Relaxed structures: NaI

Films of NaI with (110) faces were cut to different thicknesses. Each has the bulk's composition, and bare surfaces. The in-plane lattice was held at the bulk's, and all atoms relaxed.

The (110) surface of NaI (Fm-3m), 4.5 Å film, relaxed in PBEsol (VASP):
4
Lattice="4.5202 0 0 0 6.3925 0 0 0 15.2596" pbc="T T F"
I 2.26 0 6.345
Na 2.26 3.196 6.913
Na 0 0 8.347
I 0 3.196 8.914

The (110) surface of NaI (Fm-3m), 6.8 Å film, relaxed in PBEsol (VASP):
6
Lattice="4.5202 0 0 0 6.3925 0 0 0 17.5193" pbc="T T F"
I 2.26 0 6.474
Na 2.26 3.196 6.657
Na 0 0 8.76
I 0 3.196 8.76
Na 2.26 3.196 10.862
I 2.26 0 11.045

The (110) surface of NaI (Fm-3m), 9.0 Å film, relaxed in PBEsol (VASP):
8
Lattice="4.5202 0 0 0 6.3925 0 0 0 19.7789" pbc="T T F"
I 2.26 0 6.385
Na 2.26 3.196 6.778
Na 0 0 8.527
I 0 3.196 8.85
I 2.26 0 10.929
Na 2.26 3.196 11.252
Na 0 0 13.001
I 0 3.196 13.394

The (110) surface of NaI (Fm-3m), 11.3 Å film, relaxed in PBEsol (VASP):
10
Lattice="4.5202 0 0 0 6.3925 0 0 0 22.0385" pbc="T T F"
I 2.26 0 6.436
Na 2.26 3.196 6.701
Na 0 0 8.64
I 0 3.196 8.777
I 2.26 0 11.019
Na 2.26 3.196 11.019
I 0 3.196 13.261
Na 0 0 13.398
Na 2.26 3.196 15.337
I 2.26 0 15.603
